Relaxed structures: AsTeS2

Superlattices of AsTeS2 and PTeS2 were built with (100) interfaces. Each has n planes of As and then n of P, and n was varied. Indices refer to the conventional cell of the ordered crystal (P1). Each stands free: its atoms and lattice relaxed, so the two kinds of layer share one in-plane lattice. The two pure crystals are given unstrained, in the same structure.

AsTeS2 (P1), relaxed in PBEsol (VASP):
8
Lattice="4.6439 -0.4378 -0.0384 -0.687 5.881 0.1263 -2.4165 0.2881 8.2799" pbc="T T T"
S 0.193 3.865 0.643
S 3.663 0.134 1.589
Te 0.353 0.256 3.622
Te -0.789 3.38 3.746
S 2.563 2.913 5.747
S 0.228 5.661 6.815
As -0.54 3.589 7.446
As -1.963 0.438 8.197

AsPTe2S4 (P1), 2 + 2 superlattice, relaxed in PBEsol (VASP):
16
Lattice="5.9153 0.4037 -0.3327 0.2389 8.6079 -0.2268 -1.8984 -2.2363 9.1134" pbc="T T T"
Te 5.633 4.049 0.125
S 0.148 6.841 0.743
S 5.342 1.792 0.953
Te 2.425 3.668 1.093
As 2.094 7.275 1.863
S 2.25 5.254 2.894
P 5.007 -0.605 3.868
S 1.135 -0.412 4.089
Te 4.651 2.905 4.539
S -0.708 5.858 5.248
S 4.398 0.686 5.459
Te 1.421 2.594 5.558
P 1.075 6.11 6.432
S 1.121 4.183 7.353
As 4.145 6.803 8.092
S 0.198 -1.559 8.472

PTeS2 (P1), relaxed in PBEsol (VASP):
8
Lattice="4.7466 -0.7206 0.0571 -1.0822 5.9215 -0.4341 -2.3307 -0.353 8.5389" pbc="T T T"
P -0.711 5.828 -0.271
S -0.272 3.738 -0.052
S 3.833 -0.596 1.902
Te -0.757 3.207 3.517
Te 0.606 0.027 3.726
S 2.527 2.525 5.489
S 0.067 4.923 6.946
P -0.951 3.058 7.143
